Relaxed structures: Pd2GeSi

Biaxial strain was applied to Pd2GeSi in the (001) plane. Positive strain is tensile. Indices refer to the conventional cell of the ordered crystal (P21). The atoms and the rest of the lattice relaxed, so that the only stress is the imposed one.

Pd2GeSi (P21), -2.4% biaxial strain in the (001) plane, relaxed in PBEsol (VASP):
{"group": "P2_1", "cell": {"a": 4.843, "b": 4.606, "c": 5.39, "beta": 95.1}, "sites": [["Ge", "2a", 0.3637, 0.6338, 0.9142], ["Pd", "2a", 0.1035, 0.1299, 0.8775], ["Pd", "2a", 0.3345, 0.8743, 0.4517], ["Si", "2a", 0.1583, 0.362, 0.4519]]}

Pd2GeSi (P21), -1.2% biaxial strain in the (001) plane, relaxed in PBEsol (VASP):
{"group": "P2_1", "cell": {"a": 4.904, "b": 4.662, "c": 5.257, "beta": 95.99}, "sites": [["Ge", "2a", 0.3599, 0.6356, 0.9192], ["Pd", "2a", 0.1103, 0.1301, 0.8864], ["Pd", "2a", 0.3305, 0.874, 0.4518], ["Si", "2a", 0.1608, 0.3604, 0.4486]]}

Pd2GeSi (P21), +1.2% biaxial strain in the (001) plane, relaxed in PBEsol (VASP):
{"group": "P2_1", "cell": {"a": 5.008, "b": 4.775, "c": 5.023, "beta": 96.8}, "sites": [["Ge", "2a", 0.0725, 0.8576, 0.6456], ["Pd", "2a", 0.0972, 0.3633, 0.8775], ["Pd", "2a", 0.4475, 0.1313, 0.3246], ["Si", "2a", 0.4348, 0.6479, 0.1639]]}

Pd2GeSi (P21), +2.4% biaxial strain in the (001) plane, relaxed in PBEsol (VASP):
{"group": "P2_1", "cell": {"a": 4.929, "b": 4.832, "c": 5.083, "beta": 97.23}, "sites": [["Ge", "2a", 0.0691, 0.8551, 0.6473], ["Pd", "2a", 0.0952, 0.3605, 0.8756], ["Pd", "2a", 0.4463, 0.1329, 0.3232], ["Si", "2a", 0.4312, 0.6515, 0.166]]}

Pd2GeSi (P21), +2.4% biaxial strain in the (001) plane, other dimensions held, relaxed in PBEsol (VASP):
{"group": "P2_1", "cell": {"a": 5.082, "b": 4.832, "c": 5.115, "beta": 96.53}, "sites": [["Ge", "2a", 0.3531, 0.6442, 0.9282], ["Pd", "2a", 0.1175, 0.134, 0.8946], ["Pd", "2a", 0.3245, 0.869, 0.4502], ["Si", "2a", 0.1664, 0.3528, 0.4401]]}
